Relaxed structures: GeSi9

In GeSi9, one Si atom in 27 (site 6 of 9) was replaced by P or Ga. All runs used one cell of 30 atoms, in which the atoms and the lattice relaxed.

GeSi9 (Cm), relaxed in PBE (VASP):
{"group": "Cm", "cell": {"a": 12.881, "b": 3.885, "c": 9.512, "beta": 119.49}, "sites": [["Ge", "2a", 0.0999, 0.5, 0.9001], ["Si", "2a", 0.0006, 0, 0.2492], ["Si", "2a", 0.0992, 0.5, 0.6451], ["Si", "2a", 0.2009, 0, 0.3025], ["Si", "2a", 0.2031, 0, 0.0554], ["Si", "2a", 0.2991, 0.5, 0.6991], ["Si", "2a", 0.3007, 0.5, 0.451], ["Si", "2a", 0.3964, 0, 0.8492], ["Si", "2a", 0.4008, 0, 0.1008], ["Si", "2a", 0.4994, 0.5, 0.4976]]}

P substituting for Si (site 6 of 9) in GeSi9 (Cm), 1 in 27, relaxed in PBE (VASP):
30
Lattice="6.4238 -5.8174 0.0008 6.4238 5.8174 0.0008 -4.6708 0 8.2409" pbc="T T T"
Ge 4.652 -3.868 0.837
Ge 4.68 0 0.8
Ge 4.652 3.868 0.837
Si 7.039 -3.895 1.24
Si 7.056 0 1.234
Si 7.039 3.895 1.24
Si 7.608 -1.952 2.457
Si 1.187 0 2.48
Si 7.608 1.952 2.457
Si 3.511 0 2.919
Si 3.483 -3.868 2.95
Si 3.483 3.868 2.95
Si 4.105 -1.924 4.15
Si 10.495 0 4.147
Si 4.105 1.924 4.15
Si 6.441 -1.938 4.516
Si -0.012 0 4.517
Si 6.441 1.938 4.516
Si 0.587 -1.925 5.744
Si 6.99 0 5.744
Si 0.587 1.925 5.744
Si 2.915 -1.936 6.196
Si 9.317 0 6.195
Si 2.915 1.936 6.196
Si 3.501 -3.878 7.422
P 3.501 0 7.411
Si 3.501 3.878 7.422
Si -0.6 -1.942 7.777
Si 5.81 0 7.795
Si -0.6 1.942 7.777

Ga substituting for Si (site 6 of 9) in GeSi9 (Cm), 1 in 27, relaxed in PBE (VASP):
30
Lattice="6.4557 -5.8282 0.0115 6.4557 5.8282 0.0115 -4.6803 0 8.2944" pbc="T T T"
Ge 4.723 -3.89 0.83
Ge 4.723 3.89 0.83
Ge 4.695 0 0.857
Si 7.1 -3.87 1.271
Si 7.07 0 1.298
Si 7.1 3.87 1.271
Si 7.641 -1.932 2.532
Si 1.174 0 2.495
Si 7.641 1.932 2.532
Si 3.521 -3.896 2.938
Si 3.521 3.896 2.938
Si 3.49 0 2.958
Si 4.098 -1.951 4.168
Si -2.328 0 4.166
Si 4.098 1.951 4.168
Si 6.438 -1.94 4.58
Si 0.012 0 4.565
Si 6.438 1.94 4.58
Si 0.594 -1.954 5.79
Si 7.071 0 5.805
Si 0.594 1.954 5.79
Si 2.917 -1.969 6.218
Si -3.507 0 6.225
Si 2.917 1.969 6.218
Si 3.529 -3.885 7.463
Ga 3.53 0 7.467
Si 3.529 3.885 7.463
Si -0.589 -1.943 7.845
Si -0.589 1.943 7.845
Si 5.896 0 7.85
